Relaxed structures: Mo2S3Se

In Mo2S3Se, one S atom in 18 (site 3 of 3) was replaced by Br, Te or I. All runs used one cell of 36 atoms, in which the atoms and the lattice relaxed.

Mo2S3Se (P-6m2), relaxed in r2SCAN+D3(BJ):
{"group": "P-6m2", "cell": {"a": 3.2, "c": 25.025}, "sites": [["Mo", "1e", "2/3", "1/3", 0], ["Mo", "1f", "2/3", "1/3", 0.5], ["Mo", "2g", 0, 0, 0.2456], ["S", "2g", 0, 0, 0.0617], ["S", "2i", "2/3", "1/3", 0.1839], ["S", "2i", "2/3", "1/3", 0.3073], ["Se", "2g", 0, 0, 0.4324]]}

Mo2S3Se (P-6m2), relaxed in rVV10:
{"group": "P-6m2", "cell": {"a": 3.248, "c": 25.211}, "sites": [["Mo", "1c", "1/3", "2/3", 0], ["Mo", "1d", "1/3", "2/3", 0.5], ["Mo", "2g", 0, 0, 0.2452], ["S", "2g", 0, 0, 0.0621], ["S", "2h", "1/3", "2/3", 0.1831], ["S", "2h", "1/3", "2/3", 0.3074], ["Se", "2g", 0, 0, 0.4316]]}

Br substituting for S (site 3 of 3) in Mo2S3Se (P-6m2), 1 in 18, spin-polarized, relaxed in r2SCAN+D3(BJ):
{"group": "P31m", "cell": {"a": 5.558, "c": 25.186}, "sites": [["Br", "1a", 0, 0, 0.5611], ["Mo", "1a", 0, 0, 0.2448], ["Mo", "1a", 0, 0, 0.7484], ["Mo", "2b", "1/3", "2/3", 0.2448], ["Mo", "2b", "1/3", "2/3", 0.7485], ["Mo", "3c", 0, 0.6532, 0.4883], ["Mo", "3c", 0, 0.6666, 0.001], ["S", "1a", 0, 0, 0.0622], ["S", "1a", 0, 0, 0.4305], ["S", "1a", 0, 0, 0.9398], ["S", "2b", "1/3", "2/3", 0.0622], ["S", "2b", "1/3", "2/3", 0.426], ["S", "2b", "1/3", "2/3", 0.5502], ["S", "2b", "1/3", "2/3", 0.9398], ["S", "3c", 0, 0.6665, 0.1836], ["S", "3c", 0, 0.6669, 0.306], ["Se", "3c", 0, 0.6659, 0.6814], ["Se", "3c", 0, 0.6667, 0.8155]]}

Br substituting for S (site 3 of 3) in Mo2S3Se (P-6m2), 1 in 18, spin-polarized, relaxed in rVV10:
{"group": "P31m", "cell": {"a": 5.637, "c": 25.362}, "sites": [["Br", "1a", 0, 0, 0.5613], ["Mo", "1a", 0, 0, 0.2448], ["Mo", "1a", 0, 0, 0.7483], ["Mo", "2b", "1/3", "2/3", 0.2449], ["Mo", "2b", "1/3", "2/3", 0.7484], ["Mo", "3c", 0, 0.6502, 0.488], ["Mo", "3c", 0, 0.6666, 0.0013], ["S", "1a", 0, 0, 0.063], ["S", "1a", 0, 0, 0.4303], ["S", "1a", 0, 0, 0.9396], ["S", "2b", "1/3", "2/3", 0.063], ["S", "2b", "1/3", "2/3", 0.4249], ["S", "2b", "1/3", "2/3", 0.551], ["S", "2b", "1/3", "2/3", 0.9396], ["S", "3c", 0, 0.6665, 0.1832], ["S", "3c", 0, 0.667, 0.3065], ["Se", "3c", 0, 0.6658, 0.6804], ["Se", "3c", 0, 0.6667, 0.8163]]}

Te substituting for S (site 3 of 3) in Mo2S3Se (P-6m2), 1 in 18, relaxed in r2SCAN+D3(BJ):
{"group": "P31m", "cell": {"a": 5.565, "c": 25.322}, "sites": [["Mo", "1a", 0, 0, 0.244], ["Mo", "1a", 0, 0, 0.7503], ["Mo", "2b", "1/3", "2/3", 0.2441], ["Mo", "2b", "1/3", "2/3", 0.7508], ["Mo", "3c", 0, 0.6595, 0.4859], ["Mo", "3c", 0, 0.6667, 0.0017], ["S", "1a", 0, 0, 0.0625], ["S", "1a", 0, 0, 0.4275], ["S", "1a", 0, 0, 0.9409], ["S", "2b", "1/3", "2/3", 0.0625], ["S", "2b", "1/3", "2/3", 0.4245], ["S", "2b", "1/3", "2/3", 0.5469], ["S", "2b", "1/3", "2/3", 0.9409], ["S", "3c", 0, 0.6666, 0.1833], ["S", "3c", 0, 0.6669, 0.3049], ["Se", "3c", 0, 0.6648, 0.684], ["Se", "3c", 0, 0.6673, 0.8173], ["Te", "1a", 0, 0, 0.5619]]}

Te substituting for S (site 3 of 3) in Mo2S3Se (P-6m2), 1 in 18, relaxed in rVV10:
{"group": "P31m", "cell": {"a": 5.649, "c": 25.514}, "sites": [["Mo", "1a", 0, 0, 0.2439], ["Mo", "1a", 0, 0, 0.7505], ["Mo", "2b", "1/3", "2/3", 0.244], ["Mo", "2b", "1/3", "2/3", 0.751], ["Mo", "3c", 0, 0.6595, 0.4854], ["Mo", "3c", 0, 0.6667, 0.0021], ["S", "1a", 0, 0, 0.0633], ["S", "1a", 0, 0, 0.4265], ["S", "1a", 0, 0, 0.9409], ["S", "2b", "1/3", "2/3", 0.0633], ["S", "2b", "1/3", "2/3", 0.4235], ["S", "2b", "1/3", "2/3", 0.5467], ["S", "2b", "1/3", "2/3", 0.9409], ["S", "3c", 0, 0.6666, 0.1827], ["S", "3c", 0, 0.6669, 0.3052], ["Se", "3c", 0, 0.6646, 0.6834], ["Se", "3c", 0, 0.6674, 0.8183], ["Te", "1a", 0, 0, 0.5622]]}

I substituting for S (site 3 of 3) in Mo2S3Se (P-6m2), 1 in 18, relaxed in r2SCAN+D3(BJ):
{"group": "P31m", "cell": {"a": 5.56, "c": 25.43}, "sites": [["I", "1a", 0, 0, 0.5644], ["Mo", "1a", 0, 0, 0.2433], ["Mo", "1a", 0, 0, 0.7516], ["Mo", "2b", "1/3", "2/3", 0.2434], ["Mo", "2b", "1/3", "2/3", 0.7519], ["Mo", "3c", 0, 0.6506, 0.4845], ["Mo", "3c", 0, 0.6666, 0.0019], ["S", "1a", 0, 0, 0.0625], ["S", "1a", 0, 0, 0.4278], ["S", "1a", 0, 0, 0.9413], ["S", "2b", "1/3", "2/3", 0.0625], ["S", "2b", "1/3", "2/3", 0.4225], ["S", "2b", "1/3", "2/3", 0.5465], ["S", "2b", "1/3", "2/3", 0.9413], ["S", "3c", 0, 0.6665, 0.1828], ["S", "3c", 0, 0.667, 0.304], ["Se", "3c", 0, 0.665, 0.6854], ["Se", "3c", 0, 0.6669, 0.8183]]}

I substituting for S (site 3 of 3) in Mo2S3Se (P-6m2), 1 in 18, relaxed in rVV10:
{"group": "P31m", "cell": {"a": 5.643, "c": 25.625}, "sites": [["I", "1a", 0, 0, 0.5649], ["Mo", "1a", 0, 0, 0.2431], ["Mo", "1a", 0, 0, 0.7519], ["Mo", "2b", "1/3", "2/3", 0.2432], ["Mo", "2b", "1/3", "2/3", 0.7522], ["Mo", "3c", 0, 0.6502, 0.4838], ["Mo", "3c", 0, 0.6666, 0.0023], ["S", "1a", 0, 0, 0.0633], ["S", "1a", 0, 0, 0.427], ["S", "1a", 0, 0, 0.9413], ["S", "2b", "1/3", "2/3", 0.0633], ["S", "2b", "1/3", "2/3", 0.4214], ["S", "2b", "1/3", "2/3", 0.5463], ["S", "2b", "1/3", "2/3", 0.9413], ["S", "3c", 0, 0.6665, 0.1822], ["S", "3c", 0, 0.667, 0.3042], ["Se", "3c", 0, 0.6649, 0.6848], ["Se", "3c", 0, 0.6669, 0.8193]]}
